KLaSnBiO6 (F-43m)

This crystal was modelled from KLaHfFeO6 (F-43m) by replacing Fe by Bi, then replacing Hf by Zr, then replacing Zr by Sn.

Method
The geometry is from PBEsol (VASP, 520 eV cutoff) under symmetry constraints. Values from the machine-learned potential MACE-MPA-0 follow a separate relaxation.

Computing times, on virtual CPUs of a shared server
Method | k-points | One run
PBEsol (VASP) | 7×7×7 | 2.6 min on 1 CPU
rSCAN (VASP) | 7×7×7 | 4.1 min on 2 CPUs
MACE-MPA-0 | n/a | under 1 s on 1 CPU
One run is the wall time to compute the 10-atom cell from scratch, at fixed geometry with those k-points, plus any analysis of its bands, orbitals and charges, which differs between methods.

A machine-learned potential finds that this structure, once disturbed, distorts and gains at least 138 meV per atom. The density of states is a broadened average over interpolated bands, and can be 20% or more from the value at the Fermi level itself.

Properties
Property | Method and value
Formation energy (eV/atom) | PBEsol gives −1.852, MACE-MPA-0 gives −1.901
Volume per atom (Å³) | PBEsol gives 14.63, MACE-MPA-0 gives 15.06
Density of states at E_F (states/eV per atom) | PBEsol gives 0.11

It has no band gap in PBEsol, and the states at the Fermi level are mainly O p and Bi s.

Stability
At 0 K, MACE-MPA-0 finds it unstable, with imaginary vibration at the zone centre (down to 253i cm⁻¹).

Structure
The crystal is cubic (F-43m). Its primitive cell in fractional coordinates:
a, b, c = 5.914, 5.914, 5.914 Å; α, β, γ = 60°, 60°, 60°
O 0.7431 0.2569 0.2569
O 0.2569 0.7431 0.7431
O 0.2569 0.7431 0.2569
O 0.7431 0.2569 0.7431
O 0.2569 0.2569 0.7431
O 0.7431 0.7431 0.2569
K 0.25 0.25 0.25
Bi 0 0 0
La 0.75 0.75 0.75
Sn 0.5 0.5 0.5